Computed properties of Sc4AgIn2Ga (R-3m)

The starting structure is a calculated one from the Alexandria database (agm004798666).

Our DFT code relaxed the cell in r2SCAN, with our DFT code's soft PAW datasets, plane waves to 500 eV, Gaussian smearing of 0.1 eV. That geometry also served for the hybrid HSE06 (our DFT code). A copy was also relaxed with PBEsol (our DFT code) and the machine-learned potential PET-OMAD-S.

Computing times, on virtual CPUs of a shared AMD EPYC server
Method | k-points | One run
r2SCAN (our DFT code) | 9×9×9 | 93 s on 1 CPU
r2SCAN (VASP) | 9×9×9 | not given
PBEsol (our DFT code) | 9×9×9 | 59 s on 1 CPU
r2SCAN (our DFT code, second run) | 9×9×9 | 74 s on 1 CPU
HSE06 (our DFT code) | 9×9×9 | 64 s on 16 CPUs
PET-OMAD-S | n/a | under 1 s on 1 CPU
One run is the wall time to compute the 8-atom cell from scratch, at fixed geometry with those k-points, plus any analysis of its bands, orbitals and charges, which differs between methods.

HSE06 tends to make a metal's bands too wide and its moments too large, so a GGA is often nearer to measurement. The density of states is a broadened average over interpolated bands, and can be 20% or more from the value at the Fermi level itself.

Trigonal, R-3m (No. 166, hexagonal axes), with a = 4.912 Å, c = 24.062 Å
Sc 6c (0, 0, 0.1269), 6c (0, 0, 0.3777)
Ga 3b (0, 0, 1/2)
Ag 3a (0, 0, 0)
In 6c (0, 0, 0.2543)

Property | Method and value
Formation energy (eV/atom) | r2SCAN gives −0.500, PBEsol gives −0.474, PET-OMAD-S gives −0.471
Volume per atom (Å³) | r2SCAN gives 20.95, PBEsol gives 20.32, PET-OMAD-S gives 20.24
Bulk modulus (GPa) | PBEsol gives 81, PET-OMAD-S gives 76
Density of states at E_F (states/eV per atom) | r2SCAN gives 0.79, HSE06 gives 0.57, PBEsol gives 0.92
Shear modulus (GPa) | PBEsol gives 28, PET-OMAD-S gives 20
Debye temperature from elasticity (K) | PBEsol gives 265, PET-OMAD-S gives 224
Highest phonon at Γ (cm⁻¹) | PBEsol gives 219, PET-OMAD-S gives 217

It has no band gap in r2SCAN, and the states at the Fermi level are mainly Sc d. It has none in HSE06 either.

At 0 K, PBEsol finds no imaginary vibration at the zone centre.